Relaxed structures: Rb2LaYO4

In Rb2LaYO4, every Y atom was replaced by In or Gd. Each began in the structure of Rb2LaYO4, and the atoms and the lattice relaxed within its symmetry.

Rb2LaYO4 (P2/m), relaxed in r2SCAN (VASP):
{"group": "P2/m", "cell": {"a": 6.259, "b": 3.606, "c": 6.852, "beta": 107.71}, "sites": [["La", "1f", 0, 0.5, 0.5], ["O", "2m", 0.241, 0, 0.6796], ["O", "2n", 0.2856, 0.5, 0.322], ["Rb", "1a", 0, 0, 0], ["Rb", "1e", 0.5, 0.5, 0], ["Y", "1g", 0.5, 0, 0.5]]}

Rb2LaYO4 (P2/m), relaxed in mBEEF (VASP):
{"group": "P2/m", "cell": {"a": 6.268, "b": 3.613, "c": 6.894, "beta": 107.62}, "sites": [["La", "1f", 0, 0.5, 0.5], ["O", "2m", 0.2393, 0, 0.6775], ["O", "2n", 0.2851, 0.5, 0.3233], ["Rb", "1a", 0, 0, 0], ["Rb", "1e", 0.5, 0.5, 0], ["Y", "1g", 0.5, 0, 0.5]]}

Rb2LaYO4 (P2/m), relaxed in vdW-DF-cx (SIESTA):
{"group": "P2/m", "cell": {"a": 6.248, "b": 3.601, "c": 6.786, "beta": 107.81}, "sites": [["La", "1f", 0, 0.5, 0.5], ["O", "2m", 0.242, 0, 0.6822], ["O", "2n", 0.2853, 0.5, 0.3199], ["Rb", "1a", 0, 0, 0], ["Rb", "1e", 0.5, 0.5, 0], ["Y", "1g", 0.5, 0, 0.5]]}

Rb2LaInO4 (P2/m), relaxed in PBEsol (VASP):
{"group": "P2/m", "cell": {"a": 6.039, "b": 3.555, "c": 6.792, "beta": 107.88}, "sites": [["In", "1g", 0.5, 0, 0.5], ["La", "1f", 0, 0.5, 0.5], ["O", "2m", 0.2443, 0, 0.6833], ["O", "2n", 0.2893, 0.5, 0.3178], ["Rb", "1a", 0, 0, 0], ["Rb", "1e", 0.5, 0.5, 0]]}

Rb2LaInO4 (P2/m), relaxed in mBEEF (VASP):
{"group": "P2/m", "cell": {"a": 6.098, "b": 3.571, "c": 6.879, "beta": 107.54}, "sites": [["In", "1g", 0.5, 0, 0.5], ["La", "1f", 0, 0.5, 0.5], ["O", "2m", 0.2438, 0, 0.6795], ["O", "2n", 0.2902, 0.5, 0.3209], ["Rb", "1a", 0, 0, 0], ["Rb", "1e", 0.5, 0.5, 0]]}

Rb2LaInO4 (P2/m), relaxed in vdW-DF-cx (SIESTA):
{"group": "P2/m", "cell": {"a": 6.075, "b": 3.582, "c": 6.805, "beta": 108.05}, "sites": [["In", "1g", 0.5, 0, 0.5], ["La", "1f", 0, 0.5, 0.5], ["O", "2m", 0.2436, 0, 0.6864], ["O", "2n", 0.2875, 0.5, 0.315], ["Rb", "1a", 0, 0, 0], ["Rb", "1e", 0.5, 0.5, 0]]}

Rb2LaInO4 (P2/m), held on the lattice of Rb2LaYO4, relaxed in r2SCAN (VASP):
{"group": "P2/m", "cell": {"a": 6.26, "b": 3.606, "c": 6.852, "beta": 107.71}, "sites": [["In", "1g", 0.5, 0, 0.5], ["La", "1f", 0, 0.5, 0.5], ["O", "2m", 0.2425, 0, 0.6776], ["O", "2n", 0.2922, 0.5, 0.3224], ["Rb", "1a", 0, 0, 0], ["Rb", "1e", 0.5, 0.5, 0]]}

Rb2LaInO4 (P2/m), held on the lattice of Rb2LaYO4, relaxed in PBEsol (VASP):
{"group": "P2/m", "cell": {"a": 6.22, "b": 3.584, "c": 6.785, "beta": 107.78}, "sites": [["In", "1g", 0.5, 0, 0.5], ["La", "1f", 0, 0.5, 0.5], ["O", "2m", 0.2402, 0, 0.6798], ["O", "2n", 0.2914, 0.5, 0.3208], ["Rb", "1a", 0, 0, 0], ["Rb", "1e", 0.5, 0.5, 0]]}

Rb2LaInO4 (P2/m), held on the lattice of Rb2LaYO4, relaxed in mBEEF (VASP):
{"group": "P2/m", "cell": {"a": 6.268, "b": 3.613, "c": 6.894, "beta": 107.62}, "sites": [["In", "1g", 0.5, 0, 0.5], ["La", "1f", 0, 0.5, 0.5], ["O", "2m", 0.24, 0, 0.6757], ["O", "2n", 0.2918, 0.5, 0.3233], ["Rb", "1a", 0, 0, 0], ["Rb", "1e", 0.5, 0.5, 0]]}

Rb2LaInO4 (P2/m), held on the lattice of Rb2LaYO4, relaxed in vdW-DF-cx (SIESTA):
{"group": "P2/m", "cell": {"a": 6.248, "b": 3.601, "c": 6.786, "beta": 107.81}, "sites": [["In", "1g", 0.5, 0, 0.5], ["La", "1f", 0, 0.5, 0.5], ["O", "2m", 0.2395, 0, 0.6839], ["O", "2n", 0.2895, 0.5, 0.3176], ["Rb", "1a", 0, 0, 0], ["Rb", "1e", 0.5, 0.5, 0]]}
